Relaxed structures: SrBa2F6

Shear strain was applied to SrBa2F6 between [0001] and [11-20]. The strain is the decrease of the right angle between them, in hundredths of a radian. Indices refer to the conventional cell of the ordered crystal (P-3m1). On the cubic axes of the simpler crystal in which Ba and Sr aren't told apart, [0001] is of the type <111> and [11-20] is of the type <110>. Only the atoms relaxed in the strained cells.

SrBa2F6 (P-3m1), +1.12% shear strain between [0001] and [11-20], relaxed in PBEsol:
{"group": "P-1", "cell": {"a": 4.257, "b": 4.257, "c": 10.409, "alpha": 90.32, "beta": 90.32, "gamma": 120.0}, "sites": [["Ba", "2i", 0.3337, 0.667, 0.8264], ["F", "2i", 0.0007, 0.0007, 0.2633], ["F", "2i", 0.332, 0.6653, 0.0846], ["F", "2i", 0.3339, 0.6673, 0.5722], ["Sr", "1b", 0, 0, 0.5]]}

SrBa2F6 (P-3m1), +2.25% shear strain between [0001] and [11-20], relaxed in PBEsol:
{"group": "P-1", "cell": {"a": 4.257, "b": 4.257, "c": 10.409, "alpha": 90.64, "beta": 90.64, "gamma": 120.0}, "sites": [["Ba", "2i", 0.334, 0.6674, 0.8264], ["F", "2i", 0.0013, 0.0013, 0.2633], ["F", "2i", 0.3306, 0.6638, 0.0846], ["F", "2i", 0.3345, 0.668, 0.5722], ["Sr", "1b", 0, 0, 0.5]]}

SrBa2F6 (P-3m1), +3.38% shear strain between [0001] and [11-20], relaxed in PBEsol:
{"group": "P-1", "cell": {"a": 4.257, "b": 4.257, "c": 10.41, "alpha": 90.97, "beta": 90.97, "gamma": 119.99}, "sites": [["Ba", "2i", 0.3344, 0.6678, 0.8264], ["F", "2i", 0.002, 0.002, 0.2633], ["F", "2i", 0.3293, 0.6623, 0.0846], ["F", "2i", 0.3351, 0.6686, 0.5722], ["Sr", "1b", 0, 0, 0.5]]}
